Sn3SSe2 (C2/m)

Sn3SSe2 was built from Pb3SSe2 (C2/m; itself made from PbSe by substitution) by replacing Pb by Sn.

The geometry is from r2SCAN (our DFT code, 500 eV cutoff) under symmetry constraints. Values from PBEsol (our DFT code) and the machine-learned potential PET-OMat-S follow a separate relaxation.

Computing times, on virtual CPUs of a shared AMD EPYC server
Method | k-points | One run
r2SCAN (our DFT code) | 7×5×7 | 2.4 min on 2 CPUs
r2SCAN (VASP) | 7×5×7 | not given
PBEsol (our DFT code) | 7×5×7 | 2.4 min on 1 CPU
MS1 (VASP) | 7×5×7 | not given
PET-OMat-S | n/a | under 1 s on 1 CPU
One run is the wall time to compute the 12-atom cell from scratch, at fixed geometry with those k-points, plus any analysis of its bands, orbitals and charges, which differs between methods.

The formation energy's elemental references include the S8 molecule.

The crystal is monoclinic (C2/m). Its primitive cell in POSCAR format:
Sn3SSe2
1.0
0 4.2085 0
-2.4159 0 6.8609
8.5226 -2.1042 6.8846
S Se Sn
2 4 6
Direct
0.5803 0.7522 0.1606
0.4197 0.2478 0.8394
0.084 0.2492 0.1679
0.7464 0.2538 0.4929
0.916 0.7508 0.8321
0.2536 0.7462 0.5071
0 0 0
0.5 0.5 0
0.6672 0.9931 0.3344
0.8383 0.4872 0.6765
0.1617 0.5128 0.3235
0.3328 0.0069 0.6656

Property | Method and value
Formation energy (eV/atom) | r2SCAN gives −0.404, PBEsol gives −0.449, PET-OMat-S gives −0.429
Volume per atom (Å³) | r2SCAN gives 26.34, PBEsol gives 25.43, PET-OMat-S gives 26.83
Bulk modulus (GPa) | PET-OMat-S gives 50

At 0 K, PET-OMat-S finds it unstable, with imaginary vibration at the zone centre (down to 51i cm⁻¹).